Relaxed structures: AlB2N3

Hydrostatic pressure was applied to AlB2N3. The atoms and the lattice relaxed at each pressure.

AlB2N3 (P3m1), at 1 GPa, relaxed in rev-vdW-DF2 (VASP):
{"group": "P3m1", "cell": {"a": 2.642, "c": 16.283}, "sites": [["Al", "1a", 0, 0, 0.9656], ["Al", "1b", "1/3", "2/3", 0.8175], ["B", "1a", 0, 0, 0.3159], ["B", "1a", 0, 0, 0.7002], ["B", "1b", "1/3", "2/3", 0.1249], ["B", "1b", "1/3", "2/3", 0.5053], ["N", "1b", "1/3", "2/3", 0.0275], ["N", "1b", "1/3", "2/3", 0.3174], ["N", "1b", "1/3", "2/3", 0.6901], ["N", "1c", "2/3", "1/3", 0.1466], ["N", "1c", "2/3", "1/3", 0.5064], ["N", "1c", "2/3", "1/3", 0.8826]]}

AlB2N3 (P3m1), at 2 GPa, relaxed in rev-vdW-DF2 (VASP):
{"group": "P3m1", "cell": {"a": 2.639, "c": 16.098}, "sites": [["Al", "1a", 0, 0, 0.9659], ["Al", "1b", "1/3", "2/3", 0.8164], ["B", "1a", 0, 0, 0.3167], ["B", "1a", 0, 0, 0.698], ["B", "1b", "1/3", "2/3", 0.1269], ["B", "1b", "1/3", "2/3", 0.5043], ["N", "1b", "1/3", "2/3", 0.0287], ["N", "1b", "1/3", "2/3", 0.3184], ["N", "1b", "1/3", "2/3", 0.6878], ["N", "1c", "2/3", "1/3", 0.149], ["N", "1c", "2/3", "1/3", 0.5055], ["N", "1c", "2/3", "1/3", 0.8822]]}

AlB2N3 (P3m1), at 3 GPa, relaxed in rev-vdW-DF2 (VASP):
{"group": "P3m1", "cell": {"a": 2.637, "c": 15.945}, "sites": [["Al", "1a", 0, 0, 0.9662], ["Al", "1b", "1/3", "2/3", 0.8154], ["B", "1a", 0, 0, 0.3175], ["B", "1a", 0, 0, 0.6962], ["B", "1b", "1/3", "2/3", 0.1285], ["B", "1b", "1/3", "2/3", 0.5037], ["N", "1b", "1/3", "2/3", 0.0296], ["N", "1b", "1/3", "2/3", 0.3194], ["N", "1b", "1/3", "2/3", 0.6858], ["N", "1c", "2/3", "1/3", 0.1509], ["N", "1c", "2/3", "1/3", 0.505], ["N", "1c", "2/3", "1/3", 0.8819]]}

AlB2N3 (P3m1), at 4 GPa, relaxed in rev-vdW-DF2 (VASP):
{"group": "P3m1", "cell": {"a": 2.634, "c": 15.812}, "sites": [["Al", "1a", 0, 0, 0.9665], ["Al", "1b", "1/3", "2/3", 0.8146], ["B", "1a", 0, 0, 0.318], ["B", "1a", 0, 0, 0.6947], ["B", "1b", "1/3", "2/3", 0.13], ["B", "1b", "1/3", "2/3", 0.503], ["N", "1b", "1/3", "2/3", 0.0304], ["N", "1b", "1/3", "2/3", 0.32], ["N", "1b", "1/3", "2/3", 0.6842], ["N", "1c", "2/3", "1/3", 0.1526], ["N", "1c", "2/3", "1/3", 0.5044], ["N", "1c", "2/3", "1/3", 0.8817]]}
